Monoclinic HfZrO2STe from first principles

HfZrO2STe was derived from Zr2O2STe (P21; itself made from HfOS by substitution) by replacing 50% of the Zr by Hf in an ordered pattern.

We optimised the atoms and lattice with plane-wave LDA in VASP, keeping the symmetry. We then ran the hybrid B3LYP (VASP) on the result. For comparison we relaxed it with the machine-learned potential MACE-MPA-0.

Computing times, on virtual CPUs of a shared server
Method | k-points | One run
LDA (VASP) | 5×5×5 | 2.9 min on 2 CPUs
r2SCAN (VASP) | 5×5×5 | 3.9 min on 4 CPUs
B3LYP (VASP) | 3×3×3 | 6.8 min on 16 CPUs
MACE-MPA-0 | n/a | under 1 s on 1 CPU
One run is the wall time to compute the 12-atom cell from scratch, at fixed geometry with those k-points, plus any analysis of its bands, orbitals and charges, which differs between methods.

Spin-orbit coupling is left out of the properties listed below, though the crystal holds Te. The formation energy's elemental references include the S8 molecule. In LDA, the conduction edge lies off the points of symmetry and was only roughly located, which at times puts the electron mass 10% or more off.

data_HfZrO2STe
_symmetry_space_group_name_H-M 'P21'
_symmetry_Int_Tables_number 4
_cell_length_a 5.747
_cell_length_b 5.77
_cell_length_c 5.854
_cell_angle_alpha 90
_cell_angle_beta 91.77
_cell_angle_gamma 90
loop_
_atom_site_label
_atom_site_fract_x
_atom_site_fract_y
_atom_site_fract_z
O1 0.0937 0.9017 0.3312
O2 0.6006 0.6041 0.1335
S1 0.0839 0.4092 0.1639
Zr1 0.1569 0.1566 0.5837
Hf1 0.3148 0.8254 0.0738
Te1 0.6047 0.103 0.3599

At 0 K, MACE-MPA-0 finds no imaginary vibration at the zone centre.

Band gap (eV): LDA gives 1.59, B3LYP gives 3.04
Formation energy (eV/atom): LDA gives −2.509, MACE-MPA-0 gives −2.296
Volume per atom (Å³): LDA gives 16.17, MACE-MPA-0 gives 16.77
Bulk modulus (GPa): MACE-MPA-0 gives 111
Harmonic-mean electron mass (m_e): LDA gives 0.758
Harmonic-mean hole mass (m_e): LDA gives 0.56

In LDA the gap is indirect; the valence edge is mainly Te p and S p; the conduction edge is mainly Zr d and Hf d.